Relaxed structures: MgHgZnSe3

In MgHgZnSe3, one Hg atom in 4 was replaced by In or Tl. All runs used one cell of 24 atoms, in which the atoms and the lattice relaxed.

MgHgZnSe3 (P3m1), relaxed in r2SCAN:
{"group": "P3m1", "cell": {"a": 4.195, "c": 10.278}, "sites": [["Hg", "1c", "2/3", "1/3", 0.6673], ["Mg", "1a", 0, 0, 0.0058], ["Se", "1a", 0, 0, 0.2573], ["Se", "1b", "1/3", "2/3", 0.5659], ["Se", "1c", "2/3", "1/3", 0.9257], ["Zn", "1b", "1/3", "2/3", 0.328]]}

MgHgZnSe3 (P3m1), relaxed in PBEsol:
{"group": "P3m1", "cell": {"a": 4.177, "c": 10.209}, "sites": [["Hg", "1c", "2/3", "1/3", 0.3338], ["Mg", "1a", 0, 0, 0.9941], ["Se", "1a", 0, 0, 0.7411], ["Se", "1b", "1/3", "2/3", 0.4333], ["Se", "1c", "2/3", "1/3", 0.0758], ["Zn", "1b", "1/3", "2/3", 0.6718]]}

MgHgZnSe3 (P3m1), relaxed in r2SCAN+D3(BJ)-ATM:
{"group": "P3m1", "cell": {"a": 4.177, "c": 10.237}, "sites": [["Hg", "1c", "2/3", "1/3", 0.6675], ["Mg", "1a", 0, 0, 0.006], ["Se", "1a", 0, 0, 0.2573], ["Se", "1b", "1/3", "2/3", 0.5657], ["Se", "1c", "2/3", "1/3", 0.9259], ["Zn", "1b", "1/3", "2/3", 0.3276]]}

In substituting for Hg in MgHgZnSe3 (P3m1), 1 in 4, relaxed in r2SCAN:
{"group": "P3m1", "cell": {"a": 8.409, "c": 10.373}, "sites": [["Hg", "3d", 0.0092, 0.5046, 0.6732], ["In", "1a", 0, 0, 0.6551], ["Mg", "1c", "2/3", "1/3", 0.011], ["Mg", "3d", 0.1662, 0.3324, 0.0069], ["Se", "1a", 0, 0, 0.9153], ["Se", "1b", "1/3", "2/3", 0.5598], ["Se", "1c", "2/3", "1/3", 0.2608], ["Se", "3d", 0.1656, 0.3312, 0.2559], ["Se", "3d", 0.3356, 0.1678, 0.5659], ["Se", "3d", 0.5004, 0.0008, 0.9299], ["Zn", "1b", "1/3", "2/3", 0.3227], ["Zn", "3d", 0.3321, 0.166, 0.3267]]}

In substituting for Hg in MgHgZnSe3 (P3m1), 1 in 4, relaxed in PBEsol:
{"group": "P3m1", "cell": {"a": 8.373, "c": 10.3}, "sites": [["Hg", "3d", 0.0083, 0.5042, 0.6719], ["In", "1a", 0, 0, 0.6549], ["Mg", "1c", "2/3", "1/3", 0.0106], ["Mg", "3d", 0.1663, 0.3325, 0.0073], ["Se", "1a", 0, 0, 0.915], ["Se", "1b", "1/3", "2/3", 0.5616], ["Se", "1c", "2/3", "1/3", 0.262], ["Se", "3d", 0.1658, 0.3315, 0.258], ["Se", "3d", 0.3374, 0.1687, 0.5663], ["Se", "3d", 0.5004, 0.0008, 0.9278], ["Zn", "1b", "1/3", "2/3", 0.3233], ["Zn", "3d", 0.3321, 0.166, 0.3263]]}

In substituting for Hg in MgHgZnSe3 (P3m1), 1 in 4, relaxed in r2SCAN+D3(BJ)-ATM:
{"group": "P3m1", "cell": {"a": 8.37, "c": 10.335}, "sites": [["Hg", "3d", 0.0095, 0.5048, 0.6737], ["In", "1a", 0, 0, 0.6548], ["Mg", "1c", "2/3", "1/3", 0.0112], ["Mg", "3d", 0.166, 0.332, 0.007], ["Se", "1a", 0, 0, 0.915], ["Se", "1b", "1/3", "2/3", 0.5591], ["Se", "1c", "2/3", "1/3", 0.2608], ["Se", "3d", 0.1655, 0.3311, 0.2558], ["Se", "3d", 0.3362, 0.1681, 0.5657], ["Se", "3d", 0.5004, 0.0008, 0.9302], ["Zn", "1b", "1/3", "2/3", 0.322], ["Zn", "3d", 0.3322, 0.1661, 0.3266]]}

Tl substituting for Hg in MgHgZnSe3 (P3m1), 1 in 4, spin-polarized, relaxed in r2SCAN:
{"group": "P3m1", "cell": {"a": 8.402, "c": 10.43}, "sites": [["Hg", "3d", 0.0001, 0.5, 0.6674], ["Mg", "1c", "2/3", "1/3", 0.0004], ["Mg", "3d", 0.1691, 0.3382, 0.0114], ["Se", "1a", 0, 0, 0.9502], ["Se", "1b", "1/3", "2/3", 0.5677], ["Se", "1c", "2/3", "1/3", 0.2481], ["Se", "3d", 0.0014, 0.5007, 0.9228], ["Se", "3d", 0.1682, 0.3364, 0.2594], ["Se", "3d", 0.3435, 0.1718, 0.5581], ["Tl", "1a", 0, 0, 0.6742], ["Zn", "1b", "1/3", "2/3", 0.3327], ["Zn", "3d", 0.3362, 0.1681, 0.3232]]}

Tl substituting for Hg in MgHgZnSe3 (P3m1), 1 in 4, spin-polarized, relaxed in PBEsol:
{"group": "P3m1", "cell": {"a": 8.373, "c": 10.344}, "sites": [["Hg", "3d", 0.0009, 0.5004, 0.6668], ["Mg", "1c", "2/3", "1/3", 0.0004], ["Mg", "3d", 0.169, 0.338, 0.0113], ["Se", "1a", 0, 0, 0.9456], ["Se", "1b", "1/3", "2/3", 0.5681], ["Se", "1c", "2/3", "1/3", 0.25], ["Se", "3d", 0.0016, 0.5008, 0.9218], ["Se", "3d", 0.1679, 0.3359, 0.2611], ["Se", "3d", 0.3442, 0.1721, 0.5595], ["Tl", "1a", 0, 0, 0.6716], ["Zn", "1b", "1/3", "2/3", 0.3321], ["Zn", "3d", 0.3362, 0.1681, 0.3235]]}

Tl substituting for Hg in MgHgZnSe3 (P3m1), 1 in 4, spin-polarized, relaxed in r2SCAN+D3(BJ)-ATM:
{"group": "P3m1", "cell": {"a": 8.364, "c": 10.391}, "sites": [["Hg", "3d", 0.5001, 0.0003, 0.6676], ["Mg", "1c", "2/3", "1/3", 0.0006], ["Mg", "3d", 0.1693, 0.3386, 0.0115], ["Se", "1a", 0, 0, 0.9508], ["Se", "1b", "1/3", "2/3", 0.5677], ["Se", "1c", "2/3", "1/3", 0.2481], ["Se", "3d", 0.0013, 0.5007, 0.9228], ["Se", "3d", 0.1683, 0.3365, 0.2593], ["Se", "3d", 0.3429, 0.1714, 0.5578], ["Tl", "1a", 0, 0, 0.6751], ["Zn", "1b", "1/3", "2/3", 0.3327], ["Zn", "3d", 0.336, 0.168, 0.3227]]}
